Computed properties of BaAu2SnTe2Se2 (C2)

BaAu2SnTe2Se2 was built from BaAg2SnS2Se2 (C2) by replacing Ag by Au, then replacing S by Te.

Method
We optimised the atoms and lattice with plane-wave HSE06 in our DFT code, keeping the symmetry. We then ran RPA@r2SCAN (VASP) on the result. For comparison we relaxed it with r2SCAN (our DFT code).

Computing times, on virtual CPUs of a shared AMD EPYC server
Method | k-points | One run
HSE06 (our DFT code) | 4×4×4 | 2.4 min on 2 CPUs
r2SCAN (our DFT code) | 5×5×5 | 2.2 min on 1 CPU
rSCAN (VASP) | 5×5×5 | not given
B1WC (VASP) | 3×3×3 | not given
RPA@r2SCAN (VASP) | n/a | not given
One run is the wall time to compute the 8-atom cell from scratch, at fixed geometry with those k-points, plus any analysis of its bands, orbitals and charges, which differs between methods. Semilocal runs correct the energies, forces and stresses of HSE06 (our DFT code) and B1WC (VASP) for a coarse k-mesh, and a single run's time leaves them out. The RPA's time for a cell covers about twenty starts of its program, on the primitive cell and several k-meshes, which count as one run.

Spin-orbit coupling is left out of the properties listed below, though the crystal holds Te. The RPA's numerical error is about 5 meV per atom in a crystal with a clear gap and 15 in one without, or at times three times that, so it doesn't resolve smaller differences.

Structure
data_BaAu2SnTe2Se2
_symmetry_space_group_name_H-M 'C2'
_symmetry_Int_Tables_number 5
_cell_length_a 11.075
_cell_length_b 8.63
_cell_length_c 7.095
_cell_angle_alpha 90
_cell_angle_beta 128.55
_cell_angle_gamma 90
loop_
_atom_site_label
_atom_site_fract_x
_atom_site_fract_y
_atom_site_fract_z
Te1 0.3171 0.3201 0.5499
Se1 0.322 0.6716 0.123
Au1 0.1756 0.0067 0.1558
Sn1 0 0.0026 0.5
Ba1 0 0.4933 0

Properties
Band gap (eV): HSE06 gives 1.39, r2SCAN gives 0.74
Formation energy (eV/atom): HSE06 gives −0.728, r2SCAN gives −0.730, RPA@r2SCAN gives −0.692
Volume per atom (Å³): HSE06 gives 33.14, r2SCAN gives 32.71
Harmonic-mean electron mass (m_e): r2SCAN gives 0.393
Harmonic-mean hole mass (m_e): r2SCAN gives 0.53

In HSE06 the gap is direct. Local-orbital PBEsol in the program CP2K disagrees on the band gap, giving 0.00 eV. PBEsol in our DFT code disagrees on the band gap, giving 0.08 eV.

Stability
At 0 K, HSE06 finds no imaginary vibration at the zone centre.